Monoclinic Sr3CoIrO6 from first principles

The starting structure is that of Sr3ZnIrO6 (R-3c), with Zn replaced by Co.

VASP relaxed the atoms and the lattice in PBE+U, with PBE PAW potentials (O, Co, Sr_sv, Ir), a 520 eV cutoff, Gaussian smearing of 0.05 eV, U = 3.32 eV on Co d and 4×4×4 k-points along the computed cell's own vectors. r2SCAN was run once at that geometry, with no U, from the same starting spins. The spins are collinear and spin–orbit coupling is left out, so no moment has an orbital part. An atom's moment is the part within a sphere round it, so the atoms' moments needn't add up to the cell's. In a test, such moments on V to Ni lay typically 0.2 to 0.4 μB from measured ordered moments.

Computing times, on virtual CPUs of a shared server
Method | k-points | Work | Runs | Total CPU time
PBE+U (VASP) | 4×4×4 | 1 cell of 22 atoms, relaxed | 14 | 16 h
r2SCAN (VASP) | 4×4×4 | 1 cell of 22 atoms, fixed geometry | 1 | 79 min
A total includes any relaxation, mostly from another method's geometry, and further runs for band edges, spin states, other properties or references, whose cells and meshes can differ.

In a metal, r2SCAN tends to overstate moments. The PBE+U formation energy is against the pure elements, each relaxed by the same method but with no U on Co. It includes the fitted corrections of Wang et al. (2021) that the Materials Project uses: −0.687 eV for each O and −1.638 eV for each Co. In a test on known compounds, such values lay typically 0.05 eV per atom from measured enthalpies, and over 0.18 in one case of ten. It doesn't show whether the crystal is stable against other compounds.

The crystal is monoclinic (C2/c). Its 22-atom cell in fractional coordinates:
a, b, c = 6.775, 6.734, 6.734 Å; α, β, γ = 91.59°, 91.53°, 91.53°
O 0.2837 0.9649 0.0985
O 0.0952 0.2857 0.9645
O 0.9558 0.092 0.2846
O 0.5422 0.2147 0.4073
O 0.4027 0.5348 0.2136
O 0.2143 0.4008 0.5344
O 0.7143 0.0334 0.9019
O 0.9027 0.7126 0.0358
O 0.0422 0.9063 0.7157
O 0.4558 0.7836 0.593
O 0.7837 0.5974 0.4659
O 0.5952 0.4635 0.7867
Co 0.749 0.7425 0.7568
Co 0.249 0.2557 0.2436
Sr 0.6105 0.8869 0.2524
Sr 0.249 0.6133 0.886
Sr 0.8874 0.2469 0.6124
Sr 0.3874 0.1114 0.748
Sr 0.749 0.385 0.1143
Sr 0.1105 0.7513 0.3879
Ir 0.499 0.4991 0.5002
Ir 0.999 0.9991 0.0002

Spin moments in μB, in the same order of atoms:
PBE+U: −0.01 0.00 −0.03 −0.03 0.00 −0.01 −0.01 0.00 −0.03 −0.03 −0.01 0.00 2.65 2.65 0.00 0.00 0.00 0.00 0.00 0.00 −0.56 −0.56
r2SCAN: 0.10 0.10 0.10 0.10 0.10 0.10 0.10 0.10 0.10 0.10 0.10 0.10 2.71 2.71 0.00 0.00 0.00 0.00 0.00 0.00 0.61 0.61

Net spin moment of the 22-atom cell: PBE+U gives 4.00 μB, r2SCAN gives 8.00 μB
Formation energy: PBE+U gives −2.335 eV/atom
Volume: PBE+U gives 13.95 Å³ per atom

In PBE+U the state given has antiparallel spins that don't cancel, and no gap or one of under 0.1 eV. Its spins started with sizes of 4 μB on Co and 1 μB on Ir. The crystal was first relaxed from a start with parallel spins, and two other patterns of signs were then tried at that geometry. Both ended with much the same moments as the first. An order that wasn't tried may lie lower. While the symmetry was kept, the lowest of these states had partly filled d levels and no gap. So it was relaxed again with no symmetry, which lets the d orbitals fill otherwise. That lowered it by 63 meV per atom, and gave the structure and values here. The orders weren't compared again. Any distortions of under 0.02 Å were then averaged out. The crystal started in the space group R-3c and ended in C2/c. That change may belong to this one state at 0 K, and need not be seen in a sample. r2SCAN reached another spin state than PBE+U did.

The measured ordered moment of Co is 3.6 μB at 4 K (Mikhailova et al., 2012; on samples of about this composition whose sites are disordered; it includes the orbital moment), while PBE+U gives 2.65 μB.